Computed properties of CaLaIrZn (Amm2)

The starting structure is a calculated one from the Alexandria database (agm005207952).

Method
We optimised the atoms and lattice with plane-wave r2SCAN in our DFT code, keeping the symmetry. For comparison we relaxed it with the hybrid HSE06 (our DFT code).

Computing times, on virtual CPUs of a shared AMD EPYC server
Method | k-points | One run
r2SCAN (our DFT code) | 9×9×9 | 76 s on 1 CPU
MS1 (VASP) | 9×9×9 | not given
r2SCAN+SOC (our DFT code) | 9×9×9 | 2.6 min on 1 CPU
HSE06 (our DFT code) | 7×7×7 | 49 s on 4 CPUs
One run is the wall time to compute the 4-atom cell from scratch, at fixed geometry with those k-points, plus any analysis of its bands, orbitals and charges, which differs between methods.

The plasma energy is the unscreened one, from the bands' slopes on the Fermi surface, which was sampled on a fine grid of its own, and not on the k-mesh. It is not the plasmon's energy, which is shifted by transitions between bands. Among metals that have been measured, Drude fits to optical data mostly come within 10% of such values for simple and noble metals. They are up to about 40% lower for transition metals and their compounds, and lower still for strongly correlated ones. The mean over directions is a root mean square. Spin-orbit coupling can matter with Ir: in tests on metals with 5d elements, it lowered the plasma energy by 5% typically and 17% at most. The resistivity is only the part that phonons cause in a perfect, ordered crystal, by the Boltzmann equation with harmonic phonons and no thermal expansion. In tests, half of 74 compounds measured 1.1 to 2 times r2SCAN's value, or 1.2 to 2.1 times PBEsol's, in part from their defects. A quarter measured more, carbides often several times as much, and a few about a third less than was computed. Spin-orbit coupling is left out, and can matter with Ir: in tests with Ta, W, Re, Ir and Pt, leaving it out put the resistivity 4 to 36% low. The mean over directions is the inverse of the mean conductivity, and is near a polycrystal's value. HSE06 tends to make a metal's bands too wide and its moments too large, so a GGA is often nearer to measurement.

Properties
Method | Formation energy (eV/atom) | Volume per atom (Å³) | Resistivity from phonons at 300 K (mean over directions), in μΩ cm | Drude plasma energy (mean over directions), in eV
r2SCAN | −0.534 | 24.58 | 39.8 | 3.37
HSE06 | −0.494 | 24.95 | n/a | n/a

It has no band gap in r2SCAN. It has none in HSE06 either. Local-orbital BLYP in the program SIESTA disagrees on the formation energy, giving −0.677 eV/atom.

Stability
At 0 K, r2SCAN finds no imaginary vibration in a supercell of 108 atoms.

Structure
Orthorhombic, Amm2 (No. 38), with a = 4.136 Å, b = 4.170 Å, c = 11.401 Å
Ca 2a (0, 0, 0.9995)
Zn 2b (1/2, 0, 0.4206)
La 2b (1/2, 0, 0.7195)
Ir 2a (0, 0, 0.2822)